Relaxed structures: TiSnTaS6

Sheets with different numbers of layers were taken from layered TiSnTaS6, stacked as in the bulk. Each sheet stands free in vacuum, and its atoms and in-plane lattice relaxed.

TiSnTaS6 (Cm), relaxed in r2SCAN+rVV10+SOC:
{"group": "Cm", "cell": {"a": 13.203, "b": 3.483, "c": 8.488, "beta": 105.25}, "sites": [["S", "2a", 0.0381, 0, 0.3198], ["S", "2a", 0.1456, 0.5, 0.0456], ["S", "2a", 0.1935, 0.5, 0.6373], ["S", "2a", 0.3063, 0, 0.3607], ["S", "2a", 0.3551, 0, 0.955], ["S", "2a", 0.4643, 0.5, 0.6858], ["Sn", "2a", 0.0007, 0, 0.0079], ["Ta", "2a", 0.3265, 0, 0.6484], ["Ti", "2a", 0.1698, 0.5, 0.3396]]}

A sheet of TiSnTaS6 (Cm), 1 layer, relaxed in r2SCAN+D3(BJ):
9
Lattice="3.4821 0 0 -1.741 9.2772 0 0 0 15.9497" pbc="T T F"
S 1.741 5.153 6.521
S 0 2.156 6.56
S 0 8.089 6.555
Ta 1.741 3.243 7.95
Ti 0 6.134 7.993
Sn 1.741 9.225 8.023
S 1.741 1.177 9.413
S 0 4.14 9.436
S 1.741 7.069 9.412

A sheet of TiSnTaS6 (Cm), 1 layer, relaxed in rVV10:
9
Lattice="3.5292 0 0 -1.7646 9.4517 0 0 0 15.9497" pbc="T T F"
S 0 2.218 6.535
S 1.765 5.257 6.504
S 0 8.201 6.543
Ta 1.765 3.314 7.925
Ti 0 6.258 7.998
Sn 1.765 9.394 8.047
S 1.765 1.24 9.437
S 0 4.212 9.437
S 1.765 7.165 9.437

A sheet of TiSnTaS6 (Cm), 1 layer, relaxed in r2SCAN+rVV10+SOC:
9
Lattice="3.4819 0 0 -1.7409 9.2746 0 0 0 15.9497" pbc="T T F"
S 1.741 5.151 6.522
S 0 2.157 6.562
S 0 8.087 6.553
Ta 1.741 3.241 7.953
Ti 0 6.131 7.991
Sn 1.741 9.222 8.021
S 1.741 1.177 9.412
S 0 4.139 9.437
S 1.741 7.068 9.411

A sheet of TiSnTaS6 (Cm), 2 layers, relaxed in r2SCAN+D3(BJ):
18
Lattice="3.4806 0 0 -1.7403 9.273 0 0 0 21.7211" pbc="T T F"
S 0 2.166 6.539
S 1.74 5.145 6.511
S 0 8.07 6.517
Ta 1.74 3.236 7.949
Ti 0 6.12 7.98
Sn 1.74 9.221 7.963
S 1.74 1.163 9.374
S 0 4.138 9.43
S 1.74 7.076 9.38
S 0 8.249 12.3
S 0 1.925 12.364
S 1.74 5.246 12.364
Ta 0 6.348 13.733
Ti 1.74 9.23 13.767
Sn 1.74 3.043 13.851
S 1.74 0.876 15.205
S 0 4.284 15.221
S 1.74 7.239 15.221

A sheet of TiSnTaS6 (Cm), 2 layers, relaxed in rVV10:
18
Lattice="3.5307 0 0 -1.7654 9.4572 0 0 0 21.7211" pbc="T T F"
S 0 2.235 6.534
S 1.765 5.247 6.515
S 0 8.184 6.51
Ta 1.765 3.307 7.955
Ti 0 6.25 7.999
Sn 1.765 9.401 7.984
S 1.765 1.222 9.414
S 1.765 7.184 9.414
S 0 4.217 9.456
S 0 1.927 12.334
S 1.765 5.372 12.328
S 0 8.417 12.262
Ta 0 6.486 13.693
Ti 1.765 9.425 13.748
Sn 1.765 3.097 13.873
S 1.765 0.853 15.212
S 0 4.412 15.234
S 1.765 7.38 15.205

A sheet of TiSnTaS6 (Cm), 2 layers, relaxed in r2SCAN+rVV10+SOC:
18
Lattice="3.4822 0 0 -1.7411 9.2768 0 0 0 21.7211" pbc="T T F"
S 0 2.166 6.53
S 1.741 5.143 6.501
S 0 8.073 6.505
Ta 1.741 3.234 7.941
Ti 0 6.12 7.967
Sn 1.741 9.223 7.952
S 1.741 1.163 9.365
S 0 4.138 9.421
S 1.741 7.077 9.37
S 0 8.254 12.311
S 0 1.928 12.372
S 1.741 5.251 12.373
Ta 0 6.352 13.743
Ti 1.741 9.235 13.778
Sn 1.741 3.046 13.861
S 1.741 0.88 15.217
S 0 4.29 15.23
S 1.741 7.242 15.232
